Relaxed structures from a DFT study of Ir on Mo's site in MoS2 (P63/mmc)

They can include metastable forms and reference structures, such as a clean host or a free molecule. Learned potentials proposed many of the starting structures, and made any amorphous part.

A periodic cell (IrMo17S36, charge -1), relaxed in r2SCAN+rVV10:
54
Lattice="9.5196 0 0 4.7598 8.2442 0 0 0 12.4361" pbc="T T T"
S 1.828 0.734 1.365
S 4.795 0.891 1.538
S 7.866 0.938 1.51
S 3.078 3.657 1.604
S 6.304 3.709 1.595
S 8.018 6.301 1.559
S 4.748 6.384 1.551
S 11.104 6.356 1.592
S 9.453 3.492 1.806
Ir 9.718 1.347 2.862
Mo 6.45 7.27 3.049
Mo 3.16 1.753 3.08
Mo 6.261 1.899 3.111
Mo 4.7 4.571 3.129
Mo 9.541 7.303 3.127
Mo 12.675 7.362 3.085
Mo 7.848 4.598 3.23
Mo 11.027 4.578 3.221
S 8.036 1.101 4.514
S 1.633 0.83 4.605
S 4.766 6.449 4.625
S 4.758 0.901 4.669
S 3.117 3.614 4.681
S 6.248 3.677 4.719
S 7.94 6.451 4.71
S 11.151 6.47 4.685
S 9.459 3.897 4.887
S 3.168 1.825 7.768
S 6.342 1.827 7.768
S 9.516 1.825 7.768
S 4.75 4.578 7.765
S 7.925 4.573 7.764
S 11.1 4.576 7.761
S 6.339 7.322 7.769
S 9.517 7.323 7.766
S 12.688 7.326 7.767
Mo 1.587 0.913 9.325
Mo 4.76 0.913 9.323
Mo 7.933 0.916 9.324
Mo 3.17 3.664 9.321
Mo 6.343 3.664 9.322
Mo 9.519 3.663 9.317
Mo 4.757 6.41 9.322
Mo 7.933 6.407 9.319
Mo 11.105 6.408 9.321
S 3.171 1.829 10.875
S 6.341 1.829 10.875
S 9.516 1.827 10.877
S 4.75 4.574 10.877
S 7.929 4.571 10.874
S 11.097 4.573 10.876
S 6.342 7.315 10.873
S 9.514 7.318 10.875
S 12.685 7.322 10.877

A periodic cell (IrMo17S36, charge -1, atomic moments summing to 1.7 μB), relaxed in r2SCAN+rVV10:
54
Lattice="9.5196 0 0 4.7598 8.2442 0 0 0 12.4361" pbc="T T T"
S 1.75 0.805 1.438
S 7.771 0.841 1.437
S 4.759 0.884 1.533
S 4.766 6.376 1.547
S 3.134 3.677 1.603
S 6.375 3.689 1.601
S 7.986 6.332 1.571
S 11.062 6.339 1.571
S 9.511 3.507 1.795
Ir 9.524 1.351 2.834
Mo 3.213 1.815 3.095
Mo 6.282 1.833 3.093
Mo 4.75 4.573 3.129
Mo 6.407 7.296 3.066
Mo 9.521 7.311 3.131
Mo 12.64 7.312 3.067
Mo 7.919 4.607 3.231
Mo 11.092 4.609 3.226
S 7.957 0.972 4.549
S 1.576 0.938 4.565
S 4.761 6.439 4.63
S 4.758 0.898 4.678
S 3.178 3.64 4.695
S 6.323 3.644 4.701
S 7.922 6.47 4.711
S 11.132 6.474 4.701
S 9.514 3.902 4.888
S 3.171 1.825 7.769
S 6.345 1.825 7.769
S 9.518 1.825 7.769
S 4.757 4.577 7.766
S 7.93 4.574 7.764
S 11.104 4.574 7.762
S 6.342 7.324 7.769
S 9.519 7.323 7.766
S 12.693 7.324 7.768
Mo 1.589 0.914 9.326
Mo 4.763 0.913 9.323
Mo 7.936 0.914 9.325
Mo 3.175 3.664 9.322
Mo 6.348 3.663 9.322
Mo 9.522 3.663 9.318
Mo 4.762 6.41 9.323
Mo 7.935 6.407 9.319
Mo 11.109 6.408 9.32
S 3.174 1.829 10.876
S 6.344 1.828 10.877
S 9.518 1.828 10.879
S 4.757 4.574 10.877
S 7.933 4.572 10.875
S 11.102 4.573 10.876
S 6.346 7.318 10.876
S 9.517 7.318 10.875
S 12.689 7.319 10.877

A periodic cell (IrMo17S36, charge +1), relaxed in r2SCAN+rVV10:
54
Lattice="9.5196 0 0 4.7598 8.2442 0 0 0 12.4361" pbc="T T T"
S 9.521 3.807 1.5
S 4.759 6.323 1.534
S 7.935 6.432 1.528
S 11.1 6.44 1.535
S 1.47 0.909 1.632
S 4.758 0.928 1.56
S 8.055 0.909 1.636
S 3.154 3.638 1.559
S 6.374 3.639 1.559
Mo 3.151 1.814 3.11
Mo 6.362 1.814 3.109
Ir 9.52 2.113 3.109
Mo 4.759 4.529 3.11
Mo 7.954 4.628 3.109
Mo 11.083 4.62 3.109
Mo 6.309 7.199 3.108
Mo 12.719 7.209 3.108
Mo 9.51 7.345 3.109
S 1.47 0.907 4.587
S 8.054 0.91 4.582
S 4.759 0.928 4.659
S 3.154 3.638 4.66
S 6.375 3.638 4.659
S 9.521 3.806 4.718
S 4.759 6.323 4.682
S 7.935 6.432 4.691
S 11.102 6.44 4.683
S 3.171 1.825 7.774
S 6.347 1.824 7.774
S 9.519 1.829 7.777
S 4.759 4.571 7.777
S 7.931 4.576 7.776
S 11.107 4.576 7.776
S 6.345 7.325 7.775
S 9.52 7.325 7.776
S 12.694 7.323 7.776
Mo 1.59 0.916 9.329
Mo 4.764 0.915 9.327
Mo 7.938 0.915 9.328
Mo 3.178 3.661 9.328
Mo 6.351 3.66 9.328
Mo 9.524 3.665 9.327
Mo 4.765 6.409 9.328
Mo 7.937 6.413 9.328
Mo 11.112 6.413 9.328
S 3.172 1.825 10.882
S 6.347 1.824 10.881
S 9.519 1.829 10.879
S 4.76 4.571 10.879
S 7.931 4.576 10.878
S 11.107 4.576 10.879
S 6.345 7.324 10.88
S 9.52 7.325 10.88
S 12.694 7.322 10.88

A periodic cell (IrMo17S36, charge +1, atomic moments summing to 1.8 μB), relaxed in r2SCAN+rVV10:
54
Lattice="9.5196 0 0 4.7598 8.2442 0 0 0 12.4361" pbc="T T T"
S 4.767 0.915 1.543
S 6.327 3.672 1.544
S 4.756 6.394 1.543
S 7.941 6.42 1.526
S 11.104 6.423 1.539
S 1.603 0.881 1.552
S 8.018 0.966 1.619
S 3.155 3.657 1.551
S 9.495 3.7 1.551
Mo 3.178 1.813 3.104
Mo 6.31 1.856 3.105
Ir 9.651 1.909 3.103
Mo 4.74 4.569 3.104
Mo 7.88 4.622 3.104
Mo 11.09 4.598 3.103
Mo 6.354 7.264 3.103
Mo 9.517 7.327 3.104
Mo 12.693 7.281 3.102
S 8.019 0.964 4.588
S 1.602 0.88 4.657
S 4.767 0.913 4.666
S 3.154 3.657 4.657
S 6.328 3.672 4.665
S 9.496 3.7 4.655
S 4.756 6.394 4.664
S 7.941 6.42 4.681
S 11.105 6.422 4.667
S 3.17 1.829 7.773
S 6.344 1.829 7.773
S 9.517 1.83 7.775
S 4.755 4.577 7.774
S 7.93 4.578 7.773
S 11.103 4.579 7.772
S 6.343 7.326 7.774
S 9.517 7.327 7.773
S 12.69 7.327 7.772
Mo 1.589 0.919 9.326
Mo 4.762 0.919 9.326
Mo 7.935 0.919 9.325
Mo 3.174 3.666 9.325
Mo 6.348 3.666 9.325
Mo 9.521 3.667 9.325
Mo 4.761 6.415 9.325
Mo 7.935 6.415 9.325
Mo 11.108 6.416 9.325
S 3.17 1.829 10.879
S 6.344 1.83 10.879
S 9.517 1.831 10.876
S 4.755 4.577 10.877
S 7.93 4.578 10.877
S 11.102 4.579 10.878
S 6.343 7.326 10.878
S 9.517 7.326 10.878
S 12.689 7.327 10.878

A periodic cell (IrMo17S36, charge +3), relaxed in r2SCAN+rVV10:
54
Lattice="9.5196 0 0 4.7598 8.2442 0 0 0 12.4361" pbc="T T T"
S 9.515 3.729 1.548
S 4.76 6.382 1.541
S 7.942 6.415 1.537
S 11.1 6.416 1.548
S 1.534 0.913 1.602
S 4.76 0.922 1.563
S 7.997 0.925 1.601
S 3.17 3.65 1.556
S 6.356 3.654 1.554
Mo 3.167 1.825 3.116
Mo 6.345 1.827 3.116
Ir 9.522 1.963 3.129
Mo 4.758 4.564 3.111
Mo 7.924 4.606 3.118
Mo 11.103 4.594 3.115
Mo 6.343 7.253 3.107
Mo 9.513 7.332 3.115
Mo 12.694 7.268 3.103
S 1.538 0.904 4.635
S 7.989 0.913 4.628
S 4.76 0.924 4.669
S 3.174 3.658 4.671
S 6.35 3.656 4.675
S 9.517 3.734 4.689
S 4.754 6.378 4.677
S 7.937 6.424 4.692
S 11.104 6.425 4.676
S 3.173 1.825 7.776
S 6.344 1.824 7.775
S 9.519 1.829 7.776
S 4.758 4.579 7.777
S 7.934 4.579 7.775
S 11.103 4.577 7.774
S 6.347 7.325 7.774
S 9.516 7.326 7.776
S 12.693 7.324 7.772
Mo 1.592 0.918 9.322
Mo 4.765 0.916 9.325
Mo 7.938 0.919 9.319
Mo 3.178 3.667 9.319
Mo 6.353 3.666 9.318
Mo 9.524 3.668 9.318
Mo 4.765 6.419 9.323
Mo 7.938 6.417 9.323
Mo 11.111 6.416 9.319
S 3.17 1.828 10.869
S 6.347 1.829 10.868
S 9.518 1.83 10.865
S 4.759 4.577 10.863
S 7.931 4.579 10.867
S 11.105 4.58 10.866
S 6.345 7.329 10.869
S 9.519 7.323 10.868
S 12.688 7.329 10.865

A periodic cell (IrMo17S36, charge -3), relaxed in r2SCAN+rVV10:
54
Lattice="9.5196 0 0 4.7598 8.2442 0 0 0 12.4361" pbc="T T T"
S 1.787 0.837 1.428
S 7.747 0.875 1.439
S 4.765 0.882 1.494
S 3.145 3.701 1.593
S 6.359 3.723 1.588
S 7.998 6.329 1.561
S 11.059 6.339 1.556
S 4.768 6.419 1.55
S 9.513 3.436 1.864
Ir 9.532 1.226 2.852
Mo 3.273 1.845 3.084
Mo 6.223 1.873 3.082
Mo 4.75 4.611 3.122
Mo 6.449 7.324 3.059
Mo 9.529 7.314 3.124
Mo 12.602 7.332 3.062
Mo 7.904 4.616 3.226
Mo 11.105 4.625 3.215
S 1.608 0.974 4.547
S 7.928 1.019 4.527
S 4.763 6.482 4.622
S 4.764 0.899 4.7
S 3.19 3.667 4.683
S 6.302 3.681 4.693
S 7.931 6.479 4.708
S 11.131 6.472 4.706
S 9.507 3.86 4.875
S 3.172 1.842 7.746
S 6.348 1.841 7.743
S 9.514 1.841 7.734
S 4.761 4.602 7.733
S 7.931 4.586 7.733
S 11.107 4.589 7.728
S 6.345 7.341 7.746
S 9.522 7.341 7.736
S 12.694 7.339 7.734
Mo 1.583 0.935 9.302
Mo 4.768 0.929 9.301
Mo 7.936 0.925 9.303
Mo 3.175 3.685 9.297
Mo 6.349 3.676 9.3
Mo 9.524 3.677 9.292
Mo 4.76 6.432 9.3
Mo 7.941 6.419 9.294
Mo 11.111 6.42 9.294
S 3.173 1.847 10.854
S 6.35 1.846 10.86
S 9.516 1.842 10.862
S 4.76 4.596 10.855
S 7.933 4.585 10.854
S 11.104 4.591 10.856
S 6.352 7.339 10.855
S 9.522 7.332 10.851
S 12.687 7.336 10.862

A periodic cell (IrMo17S36, charge -2, atomic moments summing to 0.9 μB), relaxed in r2SCAN+rVV10:
54
Lattice="9.5196 0 0 4.7598 8.2442 0 0 0 12.4361" pbc="T T T"
S 1.81 0.746 1.384
S 4.779 0.877 1.523
S 7.814 0.906 1.483
S 3.104 3.66 1.602
S 6.331 3.709 1.594
S 8.016 6.299 1.563
S 4.754 6.384 1.554
S 11.092 6.351 1.572
S 9.491 3.454 1.835
Ir 9.64 1.275 2.851
Mo 3.198 1.773 3.082
Mo 6.24 1.882 3.1
Mo 4.722 4.576 3.127
Mo 6.45 7.272 3.054
Mo 9.542 7.3 3.128
Mo 12.646 7.344 3.079
Mo 7.878 4.592 3.231
Mo 11.067 4.611 3.22
S 7.995 1.068 4.515
S 1.624 0.867 4.59
S 4.765 6.448 4.625
S 4.754 0.892 4.68
S 3.145 3.617 4.677
S 6.273 3.673 4.71
S 7.942 6.45 4.709
S 11.148 6.474 4.705
S 9.487 3.865 4.883
S 3.171 1.822 7.764
S 6.346 1.823 7.763
S 9.517 1.822 7.76
S 4.756 4.577 7.758
S 7.93 4.568 7.756
S 11.103 4.571 7.752
S 6.344 7.318 7.765
S 9.521 7.32 7.759
S 12.693 7.321 7.76
Mo 1.587 0.91 9.321
Mo 4.765 0.911 9.32
Mo 7.936 0.91 9.321
Mo 3.173 3.662 9.317
Mo 6.348 3.659 9.319
Mo 9.523 3.66 9.313
Mo 4.761 6.408 9.319
Mo 7.938 6.4 9.314
Mo 11.11 6.401 9.316
S 3.173 1.826 10.872
S 6.347 1.826 10.875
S 9.518 1.823 10.876
S 4.756 4.572 10.874
S 7.933 4.567 10.873
S 11.102 4.569 10.874
S 6.349 7.313 10.872
S 9.519 7.314 10.871
S 12.688 7.318 10.876

A periodic cell (IrMo17S36, atomic moments summing to 0.9 μB), relaxed in r2SCAN+rVV10:
54
Lattice="9.5196 0 0 4.7598 8.2442 0 0 0 12.4361" pbc="T T T"
S 4.763 0.907 1.527
S 9.519 3.804 1.494
S 4.762 6.334 1.539
S 7.935 6.429 1.535
S 11.102 6.432 1.541
S 1.48 0.928 1.644
S 8.043 0.925 1.647
S 3.158 3.635 1.564
S 6.367 3.638 1.565
Mo 3.205 1.799 3.108
Mo 6.312 1.805 3.11
Ir 9.516 2.102 3.11
Mo 4.757 4.535 3.109
Mo 7.939 4.623 3.108
Mo 11.096 4.611 3.109
Mo 6.315 7.212 3.108
Mo 12.716 7.215 3.108
Mo 9.51 7.347 3.109
S 1.48 0.926 4.577
S 8.043 0.923 4.573
S 4.76 0.906 4.692
S 3.157 3.635 4.654
S 6.368 3.639 4.653
S 9.518 3.804 4.723
S 4.761 6.334 4.678
S 7.934 6.429 4.683
S 11.104 6.432 4.677
S 3.172 1.825 7.774
S 6.347 1.825 7.774
S 9.519 1.829 7.775
S 4.759 4.572 7.775
S 7.931 4.576 7.776
S 11.108 4.576 7.775
S 6.345 7.325 7.774
S 9.52 7.325 7.775
S 12.695 7.324 7.774
Mo 1.589 0.916 9.328
Mo 4.764 0.915 9.328
Mo 7.939 0.916 9.328
Mo 3.178 3.661 9.328
Mo 6.351 3.661 9.328
Mo 9.524 3.664 9.328
Mo 4.765 6.409 9.327
Mo 7.937 6.413 9.328
Mo 11.112 6.413 9.327
S 3.172 1.825 10.882
S 6.347 1.825 10.882
S 9.519 1.829 10.881
S 4.76 4.572 10.881
S 7.931 4.576 10.879
S 11.108 4.576 10.88
S 6.345 7.324 10.881
S 9.521 7.324 10.881
S 12.695 7.322 10.88

A periodic cell (IrMo17S36, atomic moments summing to 2.7 μB), relaxed in r2SCAN+rVV10:
54
Lattice="9.5196 0 0 4.7598 8.2442 0 0 0 12.4361" pbc="T T T"
S 4.76 0.909 1.54
S 7.948 6.419 1.533
S 11.096 6.415 1.537
S 1.591 0.903 1.574
S 7.945 0.924 1.595
S 3.173 3.666 1.555
S 6.341 3.671 1.555
S 9.51 3.671 1.573
S 4.762 6.409 1.555
Mo 3.206 1.834 3.109
Mo 6.296 1.841 3.11
Ir 9.545 1.847 3.112
Mo 4.753 4.576 3.109
Mo 7.9 4.625 3.109
Mo 11.125 4.61 3.109
Mo 6.369 7.275 3.109
Mo 9.514 7.321 3.109
Mo 12.673 7.278 3.108
S 1.59 0.904 4.643
S 7.947 0.924 4.623
S 9.51 3.671 4.645
S 4.759 0.907 4.679
S 3.173 3.665 4.663
S 6.342 3.671 4.663
S 4.761 6.408 4.663
S 7.947 6.419 4.685
S 11.098 6.416 4.68
S 3.172 1.832 7.774
S 6.346 1.831 7.774
S 9.519 1.832 7.775
S 4.759 4.58 7.775
S 7.933 4.58 7.775
S 11.105 4.58 7.774
S 6.346 7.328 7.775
S 9.519 7.329 7.775
S 12.692 7.329 7.774
Mo 1.591 0.92 9.328
Mo 4.764 0.92 9.328
Mo 7.937 0.92 9.328
Mo 3.176 3.668 9.328
Mo 6.351 3.668 9.328
Mo 9.524 3.668 9.328
Mo 4.764 6.417 9.328
Mo 7.938 6.416 9.328
Mo 11.11 6.416 9.328
S 3.172 1.831 10.882
S 6.346 1.831 10.882
S 9.519 1.831 10.88
S 4.759 4.579 10.881
S 7.932 4.579 10.881
S 11.105 4.58 10.882
S 6.346 7.328 10.881
S 9.52 7.328 10.882
S 12.692 7.328 10.881

A periodic cell (IrMo17S36, charge +2, atomic moments summing to 0.9 μB), relaxed in r2SCAN+rVV10:
54
Lattice="9.5196 0 0 4.7598 8.2442 0 0 0 12.4361" pbc="T T T"
S 9.519 3.763 1.521
S 4.759 6.353 1.539
S 7.937 6.426 1.532
S 11.101 6.431 1.539
S 1.502 0.913 1.606
S 4.757 0.926 1.555
S 8.023 0.917 1.606
S 3.162 3.641 1.555
S 6.364 3.641 1.554
Mo 3.16 1.816 3.112
Mo 6.353 1.816 3.111
Ir 9.52 2.036 3.113
Mo 4.76 4.545 3.109
Mo 7.945 4.616 3.11
Mo 11.091 4.608 3.11
Mo 6.33 7.234 3.107
Mo 12.704 7.244 3.104
Mo 9.513 7.344 3.11
S 1.503 0.91 4.618
S 8.021 0.912 4.613
S 4.758 0.926 4.667
S 3.162 3.644 4.664
S 6.364 3.642 4.666
S 9.52 3.762 4.699
S 4.756 6.351 4.676
S 7.935 6.428 4.688
S 11.104 6.433 4.678
S 3.172 1.824 7.775
S 6.347 1.823 7.775
S 9.52 1.83 7.777
S 4.76 4.575 7.777
S 7.933 4.578 7.776
S 11.106 4.577 7.775
S 6.346 7.325 7.775
S 9.518 7.325 7.777
S 12.694 7.325 7.774
Mo 1.59 0.916 9.328
Mo 4.764 0.915 9.329
Mo 7.938 0.916 9.327
Mo 3.177 3.662 9.326
Mo 6.352 3.662 9.326
Mo 9.524 3.666 9.326
Mo 4.764 6.413 9.328
Mo 7.936 6.414 9.328
Mo 11.111 6.414 9.326
S 3.171 1.826 10.882
S 6.348 1.827 10.881
S 9.519 1.831 10.878
S 4.76 4.574 10.876
S 7.931 4.578 10.878
S 11.107 4.579 10.878
S 6.345 7.327 10.88
S 9.52 7.324 10.879
S 12.692 7.325 10.879

A periodic cell (IrMo17S36, atomic moments summing to 0.8 μB), relaxed in r2SCAN+rVV10:
54
Lattice="9.5196 0 0 4.7598 8.2442 0 0 0 12.4361" pbc="T T T"
S 1.598 0.814 1.481
S 4.768 0.928 1.541
S 3.127 3.628 1.542
S 9.495 3.779 1.523
S 4.743 6.312 1.507
S 7.944 6.418 1.504
S 11.087 6.426 1.519
S 8.078 0.883 1.622
S 6.373 3.639 1.555
Mo 3.131 1.789 3.07
Mo 6.371 1.801 3.092
Mo 4.739 4.521 3.087
Mo 7.942 4.649 3.117
Mo 11.056 4.61 3.1
Mo 6.311 7.209 3.051
Mo 12.707 7.203 3.084
Mo 9.506 7.344 3.086
Ir 9.377 2.172 3.187
S 1.443 0.913 4.517
S 4.747 0.93 4.626
S 8.005 0.875 4.604
S 3.131 3.616 4.632
S 6.35 3.639 4.644
S 4.758 6.327 4.641
S 11.098 6.441 4.663
S 7.911 6.466 4.663
S 9.5 3.868 4.753
S 3.172 1.828 7.765
S 6.347 1.828 7.765
S 9.52 1.831 7.766
S 4.76 4.574 7.767
S 7.93 4.58 7.768
S 11.109 4.579 7.767
S 6.346 7.328 7.767
S 9.519 7.328 7.768
S 12.695 7.326 7.767
Mo 1.591 0.919 9.321
Mo 4.764 0.919 9.32
Mo 7.939 0.918 9.32
Mo 3.178 3.663 9.32
Mo 6.351 3.663 9.32
Mo 9.524 3.668 9.318
Mo 4.765 6.412 9.319
Mo 7.937 6.417 9.321
Mo 11.112 6.416 9.32
S 3.173 1.828 10.876
S 6.349 1.828 10.875
S 9.52 1.832 10.872
S 4.76 4.573 10.873
S 7.932 4.578 10.871
S 11.107 4.578 10.872
S 6.345 7.326 10.874
S 9.522 7.328 10.873
S 12.695 7.326 10.873

A periodic cell (IrMo17S36, atomic moments summing to 0.9 μB), relaxed in r2SCAN+rVV10:
54
Lattice="9.5196 0 0 4.7598 8.2442 0 0 0 12.4361" pbc="T T T"
S 1.772 0.762 1.404
S 4.776 0.894 1.548
S 7.845 0.891 1.482
S 4.752 6.364 1.539
S 3.105 3.663 1.6
S 6.346 3.685 1.597
S 7.997 6.325 1.56
S 11.089 6.353 1.584
S 9.481 3.547 1.749
Ir 9.642 1.434 2.845
Mo 3.157 1.779 3.09
Mo 6.291 1.853 3.11
Mo 4.729 4.561 3.128
Mo 6.409 7.272 3.054
Mo 9.528 7.311 3.128
Mo 12.678 7.334 3.076
Mo 7.894 4.605 3.225
Mo 11.049 4.579 3.218
S 8.003 1.019 4.543
S 1.589 0.869 4.584
S 4.762 6.428 4.631
S 4.75 0.902 4.665
S 3.141 3.627 4.692
S 6.299 3.653 4.714
S 7.928 6.46 4.707
S 11.145 6.469 4.682
S 9.488 3.938 4.894
S 3.168 1.823 7.771
S 6.343 1.823 7.77
S 9.517 1.823 7.772
S 4.754 4.574 7.77
S 7.926 4.573 7.77
S 11.103 4.574 7.767
S 6.341 7.322 7.772
S 9.517 7.322 7.77
S 12.69 7.323 7.77
Mo 1.588 0.912 9.327
Mo 4.761 0.912 9.324
Mo 7.934 0.913 9.325
Mo 3.173 3.661 9.323
Mo 6.345 3.661 9.324
Mo 9.52 3.662 9.32
Mo 4.759 6.408 9.324
Mo 7.934 6.407 9.322
Mo 11.107 6.408 9.323
S 3.172 1.826 10.875
S 6.342 1.825 10.876
S 9.516 1.826 10.878
S 4.754 4.572 10.877
S 7.93 4.57 10.875
S 11.1 4.572 10.876
S 6.343 7.315 10.875
S 9.516 7.317 10.876
S 12.688 7.319 10.877

A periodic cell (IrMo17S36, charge -2, atomic moments summing to 0.9 μB), relaxed in r2SCAN+rVV10:
54
Lattice="9.5196 0 0 4.7598 8.2442 0 0 0 12.4361" pbc="T T T"
S 9.556 3.874 1.433
S 7.84 0.778 1.46
S 11.105 6.423 1.521
S 4.701 0.909 1.587
S 3.205 3.614 1.607
S 6.37 3.661 1.562
S 4.839 6.387 1.608
S 7.918 6.505 1.575
S 1.418 1.003 1.856
Ir 9.055 2.135 2.87
Mo 6.345 1.755 3.082
Mo 4.798 4.546 3.139
Mo 11.164 4.637 3.1
Mo 7.993 4.66 3.071
Mo 12.699 7.203 3.101
Mo 9.539 7.329 3.137
Mo 3.209 1.795 3.225
Mo 6.384 7.276 3.246
S 8.047 0.862 4.552
S 6.428 3.628 4.634
S 9.578 3.665 4.577
S 4.84 0.9 4.706
S 3.19 3.668 4.694
S 4.771 6.358 4.713
S 8.016 6.37 4.723
S 11.123 6.413 4.704
S 1.778 0.781 4.893
S 3.18 1.825 7.758
S 6.356 1.825 7.766
S 9.527 1.828 7.767
S 4.772 4.57 7.764
S 7.941 4.571 7.767
S 11.113 4.573 7.766
S 6.355 7.323 7.759
S 9.526 7.326 7.763
S 12.703 7.327 7.764
Mo 1.6 0.913 9.317
Mo 4.769 0.915 9.32
Mo 7.947 0.916 9.325
Mo 3.187 3.66 9.322
Mo 6.359 3.659 9.323
Mo 9.53 3.663 9.326
Mo 4.774 6.408 9.32
Mo 7.944 6.411 9.319
Mo 11.12 6.413 9.318
S 3.178 1.823 10.877
S 6.353 1.824 10.88
S 9.53 1.825 10.882
S 4.769 4.573 10.88
S 7.937 4.577 10.878
S 11.119 4.577 10.873
S 6.353 7.324 10.874
S 9.528 7.323 10.876
S 12.704 7.32 10.874

A periodic cell (IrMo37S76, charge -1), relaxed in r2SCAN+rVV10:
114
Lattice="-11.1062 -8.2442 0 1.5866 -13.7404 0 -3.1732 -5.4962 12.4361" pbc="T T T"
S -9.274 -7.492 1.371
S -1.594 -15.576 1.544
S -3.18 -12.834 1.537
S -0.048 -12.816 1.502
S -7.843 -10.173 1.515
S -11.095 -10.104 1.522
S -6.426 -18.327 1.606
S -7.96 -15.627 1.616
S -4.765 -15.606 1.57
S -9.514 -12.852 1.556
S -6.33 -12.872 1.555
S -4.729 -10.099 1.558
S -1.586 -10.026 1.596
S -6.288 -7.348 1.557
S -3.164 -7.313 1.569
S -0.002 -7.34 1.6
S -4.777 -4.577 1.567
S -1.591 -4.572 1.555
S -9.577 -18.48 1.81
Ir -9.316 -20.632 2.864
Mo -9.408 -9.234 3.039
Mo -6.326 -20.221 3.086
Mo -4.782 -17.431 3.131
Mo -6.34 -14.678 3.125
Mo -3.165 -14.661 3.111
Mo -9.527 -14.649 3.148
Mo -0.006 -14.633 3.069
Mo -7.907 -11.951 3.107
Mo -11.098 -11.908 3.096
Mo -4.75 -11.938 3.113
Mo -1.665 -11.846 3.111
Mo -6.314 -9.2 3.1
Mo -3.184 -9.142 3.134
Mo -4.746 -6.406 3.121
Mo -1.586 -6.381 3.127
Mo -3.175 -3.65 3.112
Mo -7.999 -17.409 3.239
Mo -0.067 -9.104 3.231
S -11.008 -20.921 4.52
S -7.875 -21.156 4.594
S -11.082 -10.056 4.614
S -6.378 -18.378 4.694
S -3.174 -18.315 4.677
S -4.75 -15.595 4.673
S -11.137 -15.495 4.725
S -7.926 -15.535 4.71
S -1.556 -15.542 4.656
S -6.331 -12.853 4.675
S -9.522 -12.808 4.676
S -3.17 -12.841 4.683
S -7.893 -10.125 4.655
S -4.759 -10.101 4.674
S -1.643 -10.068 4.716
S -6.326 -7.357 4.654
S -3.172 -7.304 4.685
S -1.586 -4.545 4.667
S -9.574 -18.081 4.894
S -11.106 -22.896 7.769
S -9.518 -20.151 7.771
S -6.347 -20.153 7.772
S -11.109 -17.405 7.772
S -7.93 -17.404 7.77
S -4.758 -17.403 7.775
S -1.584 -17.404 7.775
S -12.693 -14.655 7.773
S -9.518 -14.657 7.771
S -6.342 -14.657 7.775
S -3.17 -14.656 7.775
S -11.105 -11.907 7.77
S -7.93 -11.908 7.772
S -4.757 -11.909 7.774
S -1.584 -11.91 7.772
S -9.519 -9.159 7.771
S -6.346 -9.16 7.772
S -3.174 -9.16 7.772
S -4.76 -6.411 7.773
Mo -9.521 -23.815 9.325
Mo -11.105 -21.069 9.329
Mo -7.934 -21.069 9.329
Mo -12.693 -18.322 9.331
Mo -9.519 -18.32 9.325
Mo -6.346 -18.32 9.33
Mo -3.171 -18.321 9.331
Mo -11.105 -15.575 9.326
Mo -7.931 -15.574 9.328
Mo -4.757 -15.572 9.331
Mo -1.584 -15.572 9.33
Mo -12.69 -12.825 9.33
Mo -9.518 -12.824 9.326
Mo -6.345 -12.825 9.33
Mo -3.171 -12.826 9.331
Mo -7.934 -10.077 9.328
Mo -4.76 -10.078 9.329
Mo -6.347 -7.329 9.329
Mo -3.175 -7.33 9.327
S -11.106 -22.9 10.887
S -7.934 -22.901 10.884
S -12.69 -20.153 10.888
S -9.519 -20.151 10.885
S -6.346 -20.152 10.885
S -11.105 -17.406 10.883
S -7.933 -17.404 10.884
S -4.759 -17.403 10.885
S -1.582 -17.404 10.888
S -12.692 -14.662 10.879
S -9.518 -14.656 10.882
S -6.345 -14.656 10.886
S -3.168 -14.657 10.89
S -11.1 -11.904 10.88
S -7.931 -11.908 10.884
S -4.758 -11.909 10.887
S -6.347 -9.161 10.884
S -3.174 -9.161 10.885
S -4.76 -6.413 10.885
